Relaxed structures: Sc2Nb3C4

In Sc2Nb3C4, a fraction x of the Sc atoms was replaced by Y. Every composition used one cell of 9 atoms with 2 of these sites, and the atoms and the lattice relaxed.

Sc2Nb3C4 (C2/m), relaxed in PBEsol:
{"group": "C2/m", "cell": {"a": 10.495, "b": 3.154, "c": 7.853, "beta": 119.04}, "sites": [["C", "4i", 0.104, 0.5, 0.9043], ["C", "4i", 0.2024, 0, 0.2946], ["Nb", "2a", 0, 0, 0], ["Nb", "4i", 0.2101, 0, 0.8162], ["Sc", "4i", 0.104, 0.5, 0.3934]]}

YScNb3C4 (Cm), relaxed in PBEsol:
{"group": "Cm", "cell": {"a": 10.571, "b": 3.18, "c": 8.026, "beta": 118.07}, "sites": [["C", "2a", 0.1084, 0.5, 0.9131], ["C", "2a", 0.1956, 0, 0.2852], ["C", "2a", 0.2937, 0.5, 0.7102], ["C", "2a", 0.396, 0, 0.096], ["Nb", "2a", 0.0004, 0, 0.0023], ["Nb", "2a", 0.2152, 0, 0.8251], ["Nb", "2a", 0.2873, 0.5, 0.1795], ["Sc", "2a", 0.1017, 0.5, 0.3872], ["Y", "2a", 0.4016, 0, 0.6014]]}

Y2Nb3C4 (C2/m), relaxed in PBEsol:
{"group": "C2/m", "cell": {"a": 10.668, "b": 3.206, "c": 8.178, "beta": 117.51}, "sites": [["C", "4i", 0.1079, 0.5, 0.9121], ["C", "4i", 0.1994, 0, 0.2798], ["Nb", "2a", 0, 0, 0], ["Nb", "4i", 0.2166, 0, 0.8274], ["Y", "4i", 0.0974, 0.5, 0.3937]]}
